Relaxed structures: CoAl6

In CoAl6, the spins of the Co atoms were started parallel, alternating in sign from one plane of Co to the next, or absent. The atoms, the lattice and the sizes of the moments relaxed in each state.

CoAl6 (R-3m), spins ferromagnetic, relaxed in PBEsol (VASP):
{"group": "R-3m", "cell": {"a": 2.81, "c": 45.931}, "sites": [["Al", "6c", 0, 0, 0.1409], ["Al", "6c", 0, 0, 0.2941], ["Al", "6c", 0, 0, 0.4236], ["Co", "3a", 0, 0, 0]]}

CoAl6 (R-3m), spins alternating (0001) planes, relaxed in PBEsol (VASP):
{"group": "R-3m", "cell": {"a": 2.814, "c": 45.713}, "sites": [["Al", "6c", 0, 0, 0.1411], ["Al", "6c", 0, 0, 0.2939], ["Al", "6c", 0, 0, 0.4239], ["Co", "3a", 0, 0, 0]]}

CoAl6 (started in R-3m), spins alternating (11-20) planes, relaxed in PBEsol (VASP):
{"group": "C2/m", "cell": {"a": 4.892, "b": 2.825, "c": 15.21, "beta": 95.83}, "sites": [["Al", "4i", 0.0769, 0.5, 0.7281], ["Al", "4i", 0.1404, 0, 0.4231], ["Al", "4i", 0.2044, 0.5, 0.1181], ["Co", "2a", 0, 0, 0]]}

CoAl6 (R-3m), no spin, relaxed in PBEsol (VASP):
{"group": "R-3m", "cell": {"a": 2.81, "c": 45.876}, "sites": [["Al", "6c", 0, 0, 0.1409], ["Al", "6c", 0, 0, 0.2942], ["Al", "6c", 0, 0, 0.4235], ["Co", "3a", 0, 0, 0]]}
